Relaxed structures: LaPd7As2

Films of LaPd7As2 with (100) faces were cut to different thicknesses. Each has the bulk's composition, and bare surfaces. Indices refer to the conventional cell of the ordered crystal (I4/mmm). The in-plane lattice was held at the bulk's, and all atoms relaxed.

LaPd7As2 (I4/mmm), relaxed in PBEsol:
{"group": "I4/mmm", "cell": {"a": 4.126, "c": 20.079}, "sites": [["As", "4e", 0, 0, 0.3235], ["La", "2a", 0, 0, 0], ["Pd", "2b", 0, 0, 0.5], ["Pd", "4d", 0, 0.5, 0.25], ["Pd", "8g", 0, 0.5, 0.1068]]}

The (100) surface of LaPd7As2 (I4/mmm), 4.1 Å film, relaxed in r2SCAN:
20
Lattice="20.2322 0 0 0 4.1705 0 0 0 15.0631" pbc="T T F"
La 10.116 2.085 6.155
Pd 7.895 0 6.413
Pd 12.337 0 6.413
As 3.472 2.085 6.548
As 16.761 2.085 6.548
Pd 4.837 0 6.714
Pd 15.395 0 6.714
Pd 2.052 0 6.812
Pd 18.18 0 6.812
Pd 0 2.085 6.988
Pd 10.116 0 8.075
Pd 5.279 2.085 8.349
Pd 8.064 2.085 8.251
Pd 12.169 2.085 8.251
Pd 14.953 2.085 8.349
As 6.645 0 8.515
As 13.588 0 8.515
Pd 2.221 2.085 8.65
Pd 18.011 2.085 8.65
La 0 0 8.908

The (100) surface of LaPd7As2 (I4/mmm), 4.1 Å film, relaxed in PBEsol:
20
Lattice="20.079 0 0 0 4.1263 0 0 0 15.0631" pbc="T T F"
La 10.039 2.063 6.155
Pd 7.842 0 6.425
Pd 12.237 0 6.425
As 3.437 2.063 6.546
As 16.642 2.063 6.546
Pd 4.807 0 6.709
Pd 15.272 0 6.709
Pd 2.03 0 6.807
Pd 18.049 0 6.807
Pd 0 2.063 6.986
Pd 10.039 0 8.077
Pd 8.01 2.063 8.256
Pd 12.069 2.063 8.256
Pd 5.233 2.063 8.354
Pd 14.846 2.063 8.354
As 6.602 0 8.517
As 13.477 0 8.517
Pd 2.197 2.063 8.638
Pd 17.882 2.063 8.638
La 0 0 8.908

The (100) surface of LaPd7As2 (I4/mmm), 6.2 Å film, relaxed in r2SCAN:
30
Lattice="20.2322 0 0 0 4.1705 0 0 0 17.1262" pbc="T T F"
Pd 2.065 0 6.432
Pd 18.167 0 6.432
La 10.116 2.085 6.36
As 3.41 2.085 6.47
As 16.823 2.085 6.47
Pd 0 2.085 6.569
Pd 8.082 0 6.684
Pd 12.15 0 6.684
Pd 4.796 0 6.763
Pd 15.436 0 6.763
La 0 0 8.563
As 6.468 0 8.563
Pd 10.116 0 8.563
As 13.765 0 8.563
Pd 2.154 2.085 8.563
Pd 5.044 2.085 8.563
Pd 8.012 2.085 8.563
Pd 12.22 2.085 8.563
Pd 15.188 2.085 8.563
Pd 18.078 2.085 8.563
Pd 4.796 0 10.363
Pd 8.082 0 10.442
Pd 12.15 0 10.442
Pd 15.436 0 10.363
Pd 0 2.085 10.557
Pd 2.065 0 10.694
Pd 18.167 0 10.694
As 3.41 2.085 10.657
As 16.823 2.085 10.657
La 10.116 2.085 10.766

The (100) surface of LaPd7As2 (I4/mmm), 6.2 Å film, relaxed in PBEsol:
30
Lattice="20.079 0 0 0 4.1263 0 0 0 17.1262" pbc="T T F"
La 10.039 2.063 6.375
Pd 2.056 0 6.477
Pd 18.023 0 6.477
As 3.398 2.063 6.478
As 16.681 2.063 6.478
Pd 0 2.063 6.599
Pd 8.019 0 6.693
Pd 12.06 0 6.693
Pd 4.776 0 6.768
Pd 15.303 0 6.768
La 0 0 8.563
As 6.436 0 8.563
Pd 10.039 0 8.563
As 13.643 0 8.563
Pd 2.135 2.063 8.563
Pd 5.011 2.063 8.563
Pd 7.968 2.063 8.563
Pd 12.111 2.063 8.563
Pd 15.068 2.063 8.563
Pd 17.944 2.063 8.563
Pd 4.776 0 10.358
Pd 8.019 0 10.434
Pd 12.06 0 10.434
Pd 15.303 0 10.358
Pd 0 2.063 10.527
Pd 2.056 0 10.649
Pd 18.023 0 10.649
As 3.398 2.063 10.648
As 16.681 2.063 10.648
La 10.039 2.063 10.751

The (100) surface of LaPd7As2 (I4/mmm), 8.3 Å film, relaxed in r2SCAN:
40
Lattice="20.2322 0 0 0 4.1705 0 0 0 19.1892" pbc="T T F"
La 10.116 2.085 6.232
Pd 8.029 0 6.537
Pd 12.203 0 6.537
As 3.38 2.085 6.505
As 16.852 2.085 6.505
Pd 2.047 0 6.551
Pd 18.185 0 6.551
Pd 0 2.085 6.684
Pd 4.779 0 6.772
Pd 15.453 0 6.772
Pd 10.116 0 8.384
Pd 7.975 2.085 8.394
Pd 12.257 2.085 8.394
As 6.521 0 8.527
As 13.712 0 8.527
La 0 0 8.65
Pd 5.054 2.085 8.58
Pd 15.178 2.085 8.58
Pd 2.169 2.085 8.667
Pd 18.063 2.085 8.667
Pd 7.947 0 10.522
Pd 12.285 0 10.522
La 10.116 2.085 10.54
Pd 5.062 0 10.609
Pd 15.17 0 10.609
As 3.596 2.085 10.662
As 16.637 2.085 10.662
Pd 2.141 0 10.795
Pd 18.092 0 10.795
Pd 0 2.085 10.805
Pd 5.337 2.085 12.418
Pd 14.895 2.085 12.418
Pd 10.116 0 12.505
Pd 8.069 2.085 12.638
Pd 12.163 2.085 12.638
As 6.736 0 12.684
As 13.496 0 12.684
Pd 2.087 2.085 12.652
Pd 18.145 2.085 12.652
La 0 0 12.957

The (100) surface of LaPd7As2 (I4/mmm), 8.3 Å film, relaxed in PBEsol:
40
Lattice="20.079 0 0 0 4.1263 0 0 0 19.1892" pbc="T T F"
La 10.039 2.063 6.268
As 3.35 2.063 6.522
As 16.728 2.063 6.522
Pd 2.023 0 6.594
Pd 7.963 0 6.566
Pd 12.115 0 6.566
Pd 18.056 0 6.594
Pd 0 2.063 6.719
Pd 4.741 0 6.792
Pd 15.338 0 6.792
Pd 10.039 0 8.398
Pd 7.922 2.063 8.415
Pd 12.157 2.063 8.415
As 6.472 0 8.532
As 13.607 0 8.532
Pd 5.013 2.063 8.591
Pd 15.066 2.063 8.591
La 0 0 8.667
Pd 2.143 2.063 8.68
Pd 17.936 2.063 8.68
Pd 7.896 0 10.509
Pd 12.183 0 10.509
La 10.039 2.063 10.523
Pd 5.026 0 10.598
Pd 15.053 0 10.598
As 3.568 2.063 10.657
As 16.511 2.063 10.657
Pd 2.118 0 10.774
Pd 17.961 0 10.774
Pd 0 2.063 10.791
Pd 5.299 2.063 12.397
Pd 14.78 2.063 12.397
Pd 10.039 0 12.47
Pd 2.076 2.063 12.623
Pd 8.017 2.063 12.595
Pd 12.062 2.063 12.595
Pd 18.003 2.063 12.623
As 6.689 0 12.667
As 13.39 0 12.667
La 0 0 12.922
